Relaxed structures: TiV2Sb

One point defect at a time was put into TiV2Sb: V-on-Ti antisite; V vacancy. The perfect cell has 32 atoms. Its lattice was held, and the atoms relaxed.

TiV2Sb (P42/mmc), relaxed in PBEsol:
{"group": "P4_2/mmc", "cell": {"a": 5.004, "c": 4.873}, "sites": [["Sb", "2c", 0, 0.5, 0], ["Ti", "2e", 0, 0, 0.25], ["V", "4k", 0.2616, 0.5, 0.5]]}

A neutral V-on-Ti antisite in TiV2Sb (P42/mmc), 32-atom cell, relaxed in r2SCAN:
{"group": "I-4m2", "cell": {"a": 10.032, "c": 9.944}, "sites": [["Sb", "8i", 0, 0.249, 0.1256], ["Sb", "8i", 0, 0.2495, 0.6237], ["Ti", "2a", 0, 0, 0], ["Ti", "2c", 0, 0.5, 0.25], ["Ti", "2d", 0, 0.5, 0.75], ["Ti", "4e", 0, 0, 0.2575], ["Ti", "4f", 0, 0.5, 0.0011], ["V", "2b", 0, 0, 0.5], ["V", "16j", 0.1259, 0.2498, 0.8744], ["V", "16j", 0.1264, 0.2494, 0.3755]]}

A neutral V-on-Ti antisite in TiV2Sb (P42/mmc), 32-atom cell, relaxed in PBEsol:
{"group": "I-4m2", "cell": {"a": 10.009, "c": 9.746}, "sites": [["Sb", "8i", 0, 0.2489, 0.1252], ["Sb", "8i", 0, 0.2493, 0.6238], ["Ti", "2a", 0, 0, 0], ["Ti", "2c", 0, 0.5, 0.25], ["Ti", "2d", 0, 0.5, 0.75], ["Ti", "4e", 0, 0, 0.2567], ["Ti", "4f", 0, 0.5, 0.0007], ["V", "2b", 0, 0, 0.5], ["V", "16j", 0.1299, 0.25, 0.8746], ["V", "16j", 0.13, 0.2497, 0.375]]}

A neutral V vacancy in TiV2Sb (P42/mmc), 32-atom cell, relaxed in r2SCAN:
{"group": "Imm2", "cell": {"a": 9.944, "b": 10.032, "c": 10.032}, "sites": [["Sb", "4c", 0.2476, 0, 0.7466], ["Sb", "4c", 0.249, 0, 0.249], ["Sb", "4d", 0, 0.2493, 0.5017], ["Sb", "4d", 0, 0.2513, 0.0013], ["Ti", "8e", 0.1262, 0.2503, 0.2512], ["Ti", "8e", 0.1265, 0.2542, 0.7531], ["V", "2a", 0, 0, 0.1226], ["V", "2a", 0, 0, 0.3793], ["V", "2a", 0, 0, 0.8878], ["V", "2b", 0, 0.5, 0.1262], ["V", "2b", 0, 0.5, 0.3749], ["V", "2b", 0, 0.5, 0.6233], ["V", "2b", 0, 0.5, 0.8746], ["V", "8e", 0.2454, 0.3746, 0.9951], ["V", "8e", 0.2485, 0.1235, 0.9992]]}

A neutral V vacancy in TiV2Sb (P42/mmc), 32-atom cell, relaxed in PBEsol:
{"group": "Imm2", "cell": {"a": 9.746, "b": 10.009, "c": 10.009}, "sites": [["Sb", "4c", 0.2444, 0, 0.7454], ["Sb", "4c", 0.2498, 0, 0.2482], ["Sb", "4d", 0, 0.2475, 0.5015], ["Sb", "4d", 0, 0.2509, 0.003], ["Ti", "8e", 0.1248, 0.2541, 0.7536], ["Ti", "8e", 0.1275, 0.251, 0.2515], ["V", "2a", 0, 0, 0.1227], ["V", "2a", 0, 0, 0.3804], ["V", "2a", 0, 0, 0.8915], ["V", "2b", 0, 0.5, 0.1242], ["V", "2b", 0, 0.5, 0.377], ["V", "2b", 0, 0.5, 0.6177], ["V", "2b", 0, 0.5, 0.8794], ["V", "8e", 0.2454, 0.3798, 0.994], ["V", "8e", 0.2496, 0.1191, 0.9988]]}
